Crystal record: AlGa3S4Cl4 (Cm)

AlGa3S4Cl4 was derived from GaSI (Pmn21) by replacing 25% of the Ga by Al in an ordered pattern, then replacing I by Cl.

Structure relaxed by HSE06+D3 in the program VASP. Also run on that structure: G0W0@r2SCAN (VASP). Relaxed separately: r2SCAN+D3(BJ) (our DFT code).

Computing times, on virtual CPUs of a shared AMD EPYC server
Method | k-points | One run
HSE06+D3 (VASP) | 3×3×2 | not given
r2SCAN+D3(BJ) (our DFT code) | 5×5×3 | 63 s on 1 CPU
r2SCAN (VASP) | 5×5×3 | not given
DSH (VASP) | 3×3×2 | not given
G0W0@r2SCAN (VASP) | 2×2×2 | not given
evGW@r2SCAN (VASP) | 2×2×2 | not given
G0W0+BSE (VASP) | 4×4×3 | not given
One run is the wall time to compute the 12-atom cell from scratch, at fixed geometry with those k-points, plus any analysis of its bands, orbitals and charges, which differs between methods. One run of DSH (VASP) leaves out the run for its permittivity. Semilocal runs correct the energies, forces and stresses of HSE06+D3 (VASP) for a coarse k-mesh, and a single run's time leaves them out. The time of a method with +BSE in its name includes its semilocal bands and screening, but not the run whose gap it borrows.

The G0W0@r2SCAN gap is rough, as its basis and k-mesh aren't fully converged. The formation energy's elemental references include the S8 molecule. HSE06+D3 (VASP): In tests on layered crystals, this functional mostly had a layer's own lattice within 1%, but put the layers 2 to 3% too far apart. The HSE06+D3 k-mesh is coarse, which can put its gap about 0.05 eV off.

data_AlGa3S4Cl4
_symmetry_space_group_name_H-M 'Cm'
_symmetry_Int_Tables_number 8
_cell_length_a 10.557
_cell_length_b 7.322
_cell_length_c 7.622
_cell_angle_alpha 90
_cell_angle_beta 90.04
_cell_angle_gamma 90
loop_
_atom_site_label
_atom_site_fract_x
_atom_site_fract_y
_atom_site_fract_z
S1 0.6154 0 0.1313
S2 0.1153 0 0.1258
S3 0.3675 0.252 0.871
Al1 0.9993 0 0.8724
Ga1 0.4989 0 0.8749
Ga2 0.2484 0.2502 0.1251
Cl1 0.6114 0 0.6434
Cl2 0.1085 0 0.6453
Cl3 0.3602 0.2489 0.3574

At 0 K, rVV10 in our DFT code finds no imaginary vibration at the zone centre.

Band gap (eV): HSE06+D3 gives 4.62, G0W0@r2SCAN gives 5.63, r2SCAN+D3(BJ) gives 3.82
Formation energy (eV/atom): r2SCAN+D3(BJ) gives −1.237
Volume per atom (Å³): HSE06+D3 gives 24.55, r2SCAN+D3(BJ) gives 23.57
Harmonic-mean electron mass (m_e): HSE06+D3 gives 0.425, r2SCAN+D3(BJ) gives 0.438

In HSE06+D3 the valence edge is mainly Cl p. evGW@r2SCAN tends to overestimate gaps. The self-consistent evGW@r2SCAN in the program VASP gives a band gap of 6.25 eV. Excitons were added by the Bethe-Salpeter equation (G0W0+BSE, in VASP), on r2SCAN bands moved rigidly to the gap of G0W0@r2SCAN. In tests, such excitons' binding energies lay 10 to 90% above those of published calculations. The ions are held still. In a polar crystal their screening weakens the real binding, at times severalfold if it is well under 1 eV. The equation's k-mesh and limited bands can put its refractive index 5% off, or 10% near the absorption edge. Too narrow a borrowed gap puts the excitons too low by as much, and an index too high. In G0W0+BSE, the lowest direct exciton's binding energy is 0.77 eV, the lowest bright exciton's energy is 4.87 eV and the mean refractive index at 589 nm is 2.01. The binding energy counts from the smallest direct gap, and that exciton is bright.